Relaxed structures: CoNiB

Films of CoNiB with (110) faces were cut to different thicknesses. Each has the bulk's composition, and bare surfaces. Indices refer to the conventional cell of the ordered crystal (Fmmm). On the tetragonal axes of the simpler crystal in which Co and Ni aren't told apart, (110) is of the type {112}. The in-plane lattice was held at the bulk's, and all atoms relaxed.

CoNiB (Fmmm), spin-polarized, relaxed in PBEsol (VASP):
{"group": "Fmmm", "cell": {"a": 4.152, "b": 6.935, "c": 6.987}, "sites": [["B", "8f", 0.25, 0.25, 0.25], ["Co", "8i", 0, 0, 0.1658], ["Ni", "8h", 0, 0.1674, 0.5]]}

The (110) surface of CoNiB (Fmmm), 3.6 Å film, spin-polarized, relaxed in PBEsol (VASP):
12
Lattice="4.0415 0 0 0 6.9867 0 0 0 15.9743" pbc="T T F"
Ni 1.906 0 6.732
Co 2.99 2.268 7.08
Co 2.99 4.719 7.08
B 0.922 1.629 7.218
B 0.922 5.358 7.218
Ni 0.985 3.493 7.935
Ni 3.898 0 8.039
B 3.961 1.865 8.757
B 3.961 5.122 8.757
Co 1.893 1.226 8.894
Co 1.893 5.761 8.894
Ni 2.977 3.493 9.243

The (110) surface of CoNiB (Fmmm), 5.3 Å film, spin-polarized, relaxed in PBEsol (VASP):
18
Lattice="4.0415 0 0 0 6.9867 0 0 0 17.7556" pbc="T T F"
Ni 1.894 0 6.572
B 0.927 1.681 7.189
Co 2.997 2.3 7.155
Co 2.997 4.687 7.155
B 0.927 5.305 7.189
Ni 3.899 0 7.682
Ni 0.942 3.493 8.1
Co 1.908 1.158 8.878
B 3.929 1.77 8.878
B 3.929 5.217 8.878
Co 1.908 5.829 8.878
Ni 2.875 3.493 9.655
Ni 3.959 0 10.074
B 2.889 1.681 10.567
Co 0.82 2.3 10.601
Co 0.82 4.687 10.601
B 2.889 5.305 10.567
Ni 1.923 0 11.183

The (110) surface of CoNiB (Fmmm), 7.1 Å film, spin-polarized, relaxed in PBEsol (VASP):
24
Lattice="4.0415 0 0 0 6.9867 0 0 0 19.5369" pbc="T T F"
Ni 1.901 0 6.596
Co 2.993 2.283 7.14
Co 2.993 4.704 7.14
B 0.936 1.659 7.204
B 0.936 5.327 7.204
Ni 3.898 0 7.716
Ni 0.938 3.493 8.024
Co 1.912 1.153 8.912
B 3.937 1.741 8.878
B 3.937 5.245 8.878
Co 1.912 5.833 8.912
Ni 2.913 3.493 9.405
Ni 3.879 0 10.132
Co 0.838 2.34 10.625
Co 0.838 4.647 10.625
B 2.855 1.752 10.659
B 2.855 5.235 10.659
Ni 1.812 0 11.513
Ni 2.893 3.493 11.821
B 1.814 1.834 12.333
B 1.814 5.153 12.333
Co 3.799 1.21 12.397
Co 3.799 5.776 12.397
Ni 0.849 3.493 12.941
